Relaxed structures: Ir3Te5Se

Biaxial strain was applied to Ir3Te5Se in the (010) plane. Positive strain is tensile. Indices refer to the conventional cell of the ordered crystal (Cm). The atoms and the rest of the lattice relaxed, so that the only stress is the imposed one.

Ir3Te5Se (Cm), relaxed in PBE (VASP):
{"group": "Cm", "cell": {"a": 19.908, "b": 4.02, "c": 5.361, "beta": 91.38}, "sites": [["Ir", "2a", 0.1604, 0.5, 0.9994], ["Ir", "2a", 0.3421, 0, 0.0158], ["Ir", "2a", 0.4973, 0.5, 0.4911], ["Se", "2a", 0.3799, 0.5, 0.2813], ["Te", "2a", 0.0429, 0.5, 0.2148], ["Te", "2a", 0.1207, 0, 0.7091], ["Te", "2a", 0.2212, 0, 0.2487], ["Te", "2a", 0.2822, 0.5, 0.7704], ["Te", "2a", 0.4533, 0, 0.7695]]}

Ir3Te5Se (Cm), relaxed in LAK (VASP):
{"group": "Cm", "cell": {"a": 20.035, "b": 4.044, "c": 5.453, "beta": 91.08}, "sites": [["Ir", "2a", 0.16, 0.5, 0.9978], ["Ir", "2a", 0.3421, 0, 0.0147], ["Ir", "2a", 0.4979, 0.5, 0.4923], ["Se", "2a", 0.3808, 0.5, 0.2799], ["Te", "2a", 0.0424, 0.5, 0.2139], ["Te", "2a", 0.1207, 0, 0.71], ["Te", "2a", 0.22, 0, 0.2419], ["Te", "2a", 0.2824, 0.5, 0.7785], ["Te", "2a", 0.4537, 0, 0.771]]}

Ir3Te5Se (Cm), -1.6% biaxial strain in the (010) plane, relaxed in PBE (VASP):
{"group": "Cm", "cell": {"a": 19.589, "b": 4.063, "c": 5.275, "beta": 91.38}, "sites": [["Ir", "2a", 0.0027, 0, 0.5092], ["Ir", "2a", 0.1582, 0.5, 0.9867], ["Ir", "2a", 0.3392, 0, 0.9978], ["Se", "2a", 0.1207, 0, 0.7217], ["Te", "2a", 0.0466, 0.5, 0.2333], ["Te", "2a", 0.2176, 0, 0.2353], ["Te", "2a", 0.2787, 0.5, 0.7463], ["Te", "2a", 0.379, 0.5, 0.2865], ["Te", "2a", 0.4573, 0, 0.7832]]}

Ir3Te5Se (Cm), -1.6% biaxial strain in the (010) plane, relaxed in LAK (VASP):
{"group": "Cm", "cell": {"a": 19.714, "b": 4.081, "c": 5.366, "beta": 91.08}, "sites": [["Ir", "2a", 0.0022, 0, 0.5079], ["Ir", "2a", 0.1581, 0.5, 0.9875], ["Ir", "2a", 0.3398, 0, 0.9996], ["Se", "2a", 0.1197, 0, 0.7224], ["Te", "2a", 0.0463, 0.5, 0.2314], ["Te", "2a", 0.2174, 0, 0.2268], ["Te", "2a", 0.2798, 0.5, 0.7534], ["Te", "2a", 0.379, 0.5, 0.2865], ["Te", "2a", 0.4577, 0, 0.7845]]}

Ir3Te5Se (Cm), -0.8% biaxial strain in the (010) plane, relaxed in PBE (VASP):
{"group": "Cm", "cell": {"a": 19.749, "b": 4.041, "c": 5.318, "beta": 91.38}, "sites": [["Ir", "2a", 0.0027, 0, 0.509], ["Ir", "2a", 0.158, 0.5, 0.9854], ["Ir", "2a", 0.3394, 0, 0.9992], ["Se", "2a", 0.1204, 0, 0.7201], ["Te", "2a", 0.0466, 0.5, 0.2319], ["Te", "2a", 0.2177, 0, 0.2324], ["Te", "2a", 0.2787, 0.5, 0.7489], ["Te", "2a", 0.3792, 0.5, 0.2889], ["Te", "2a", 0.4572, 0, 0.7843]]}

Ir3Te5Se (Cm), -0.8% biaxial strain in the (010) plane, relaxed in LAK (VASP):
{"group": "Cm", "cell": {"a": 19.874, "b": 4.062, "c": 5.409, "beta": 91.08}, "sites": [["Ir", "2a", 0.0022, 0, 0.5078], ["Ir", "2a", 0.158, 0.5, 0.9864], ["Ir", "2a", 0.3399, 0, 0.0009], ["Se", "2a", 0.1194, 0, 0.7212], ["Te", "2a", 0.0463, 0.5, 0.2301], ["Te", "2a", 0.2175, 0, 0.2241], ["Te", "2a", 0.2799, 0.5, 0.7558], ["Te", "2a", 0.3792, 0.5, 0.2883], ["Te", "2a", 0.4577, 0, 0.7853]]}

Ir3Te5Se (Cm), +0.8% biaxial strain in the (010) plane, relaxed in PBE (VASP):
{"group": "Cm", "cell": {"a": 20.067, "b": 4.0, "c": 5.404, "beta": 91.38}, "sites": [["Ir", "2a", 0.0026, 0, 0.5088], ["Ir", "2a", 0.1577, 0.5, 0.983], ["Ir", "2a", 0.3397, 0, 0.002], ["Se", "2a", 0.1198, 0, 0.7176], ["Te", "2a", 0.0467, 0.5, 0.2293], ["Te", "2a", 0.2179, 0, 0.2268], ["Te", "2a", 0.2789, 0.5, 0.7537], ["Te", "2a", 0.3795, 0.5, 0.2927], ["Te", "2a", 0.457, 0, 0.7861]]}

Ir3Te5Se (Cm), +0.8% biaxial strain in the (010) plane, relaxed in LAK (VASP):
{"group": "Cm", "cell": {"a": 20.195, "b": 4.026, "c": 5.496, "beta": 91.08}, "sites": [["Ir", "2a", 0.1599, 0.5, 0.9966], ["Ir", "2a", 0.3422, 0, 0.0157], ["Ir", "2a", 0.4979, 0.5, 0.4924], ["Se", "2a", 0.3811, 0.5, 0.2808], ["Te", "2a", 0.0424, 0.5, 0.2131], ["Te", "2a", 0.1205, 0, 0.7086], ["Te", "2a", 0.2199, 0, 0.2396], ["Te", "2a", 0.2824, 0.5, 0.7812], ["Te", "2a", 0.4537, 0, 0.772]]}

Ir3Te5Se (Cm), +1.6% biaxial strain in the (010) plane, relaxed in PBE (VASP):
{"group": "Cm", "cell": {"a": 20.226, "b": 3.98, "c": 5.447, "beta": 91.38}, "sites": [["Ir", "2a", 0.0026, 0, 0.5087], ["Ir", "2a", 0.1576, 0.5, 0.9819], ["Ir", "2a", 0.3398, 0, 0.0032], ["Se", "2a", 0.1195, 0, 0.7167], ["Te", "2a", 0.0467, 0.5, 0.2283], ["Te", "2a", 0.218, 0, 0.224], ["Te", "2a", 0.279, 0.5, 0.756], ["Te", "2a", 0.3797, 0.5, 0.2944], ["Te", "2a", 0.457, 0, 0.7868]]}

Ir3Te5Se (Cm), +1.6% biaxial strain in the (010) plane, relaxed in LAK (VASP):
{"group": "Cm", "cell": {"a": 20.355, "b": 4.009, "c": 5.54, "beta": 91.08}, "sites": [["Ir", "2a", 0.0021, 0, 0.5075], ["Ir", "2a", 0.1578, 0.5, 0.9833], ["Ir", "2a", 0.3401, 0, 0.0046], ["Se", "2a", 0.1186, 0, 0.7185], ["Te", "2a", 0.0463, 0.5, 0.227], ["Te", "2a", 0.2176, 0, 0.2163], ["Te", "2a", 0.2802, 0.5, 0.7626], ["Te", "2a", 0.3797, 0.5, 0.2927], ["Te", "2a", 0.4576, 0, 0.7875]]}

Ir3Te5Se (Cm), +1.6% biaxial strain in the (010) plane, other dimensions held, relaxed in PBE (VASP):
{"group": "Cm", "cell": {"a": 20.226, "b": 4.02, "c": 5.447, "beta": 91.38}, "sites": [["Ir", "2a", 0.0026, 0, 0.5087], ["Ir", "2a", 0.1576, 0.5, 0.9824], ["Ir", "2a", 0.3398, 0, 0.0029], ["Se", "2a", 0.1194, 0, 0.7189], ["Te", "2a", 0.0466, 0.5, 0.2297], ["Te", "2a", 0.2178, 0, 0.2225], ["Te", "2a", 0.2793, 0.5, 0.7573], ["Te", "2a", 0.3797, 0.5, 0.2921], ["Te", "2a", 0.4571, 0, 0.7854]]}

Ir3Te5Se (Cm), +1.6% biaxial strain in the (010) plane, other dimensions held, relaxed in LAK (VASP):
{"group": "Cm", "cell": {"a": 20.355, "b": 4.044, "c": 5.54, "beta": 91.08}, "sites": [["Ir", "2a", 0.002, 0, 0.5074], ["Ir", "2a", 0.1578, 0.5, 0.9838], ["Ir", "2a", 0.3401, 0, 0.0042], ["Se", "2a", 0.1185, 0, 0.7201], ["Te", "2a", 0.0463, 0.5, 0.228], ["Te", "2a", 0.2175, 0, 0.2152], ["Te", "2a", 0.2804, 0.5, 0.7637], ["Te", "2a", 0.3796, 0.5, 0.2911], ["Te", "2a", 0.4576, 0, 0.7864]]}
